Relaxed structures: GeSi4C

Films of GeSi4C with (010) faces were cut to different thicknesses. Each has the bulk's composition, and bare surfaces. Indices refer to the conventional cell of the ordered crystal (Cm). The in-plane lattice was held at the bulk's, and all atoms relaxed.

GeSi4C (Cm), relaxed in PBEsol (VASP):
{"group": "Cm", "cell": {"a": 12.047, "b": 3.562, "c": 5.137, "beta": 114.99}, "sites": [["C", "2a", 0.1629, 0, 0.4077], ["Ge", "2a", 0.313, 0, 0.7825], ["Si", "2a", 0.0064, 0.5, 0.756], ["Si", "2a", 0.0226, 0, 0.4882], ["Si", "2a", 0.1649, 0.5, 0.2209], ["Si", "2a", 0.3302, 0.5, 0.0946]]}

The (010) surface of GeSi4C (Cm), 3.6 Å film, relaxed in PBEsol (VASP):
12
Lattice="10.9192 -0.0006 0 -0.0215 5.1365 0 0 0 14.7834" pbc="T T F"
Si 0.09 4.039 5.996
Si 7.111 4.112 6.069
Si 9.096 4.998 6.967
C 3.671 4.067 7.105
Ge 1.941 4.868 7.306
Si 5.275 4.88 7.341
Si 10.745 2.312 7.443
Ge 7.412 2.3 7.478
C 9.141 1.498 7.678
Si 3.648 2.43 7.816
Si 1.662 1.544 8.714
Si 5.561 1.471 8.787

The (010) surface of GeSi4C (Cm), 5.4 Å film, relaxed in PBEsol (VASP):
18
Lattice="10.9192 -0.0006 0 -0.0215 5.1365 0 0 0 16.5668" pbc="T T F"
Si 7.308 3.848 6.052
Si 10.774 3.728 6.177
C 3.672 4.051 6.692
Ge 1.937 4.795 6.753
Si 5.315 4.773 6.909
Si 9.062 0.017 6.953
C 9.136 1.391 8.283
Si 1.817 1.509 8.283
Si 5.455 1.531 8.283
Si 10.663 2.567 8.283
Ge 7.584 2.74 8.283
Si 3.631 3.046 8.283
Si 9.062 0.017 9.614
Si 5.315 4.773 9.658
Ge 1.937 4.795 9.814
C 3.672 4.051 9.875
Si 10.774 3.728 10.39
Si 7.308 3.848 10.515

The (010) surface of GeSi4C (Cm), 7.1 Å film, relaxed in PBEsol (VASP):
24
Lattice="10.9192 -0.0006 0 -0.0215 5.1365 0 0 0 18.3502" pbc="T T F"
Si 10.786 3.737 6.212
Si 7.325 3.804 6.19
C 3.665 4.034 6.796
Ge 1.941 4.82 6.832
Si 5.29 4.797 6.87
Si 9.075 5.086 7.098
Si 1.821 1.526 8.231
Si 5.416 1.439 8.263
Ge 7.526 2.512 8.27
Si 10.632 2.492 8.254
Si 3.655 2.951 8.262
C 9.142 1.321 8.38
C 3.671 3.89 9.97
Si 9.125 0.382 10.088
Si 10.865 4.007 10.087
Si 7.27 4.094 10.119
Ge 2.056 5.08 10.08
Si 5.162 5.06 10.097
Si 3.626 2.518 11.252
Si 10.76 2.228 11.48
Ge 7.412 2.252 11.518
C 9.135 1.465 11.555
Si 5.337 1.169 12.138
Si 1.876 1.236 12.16
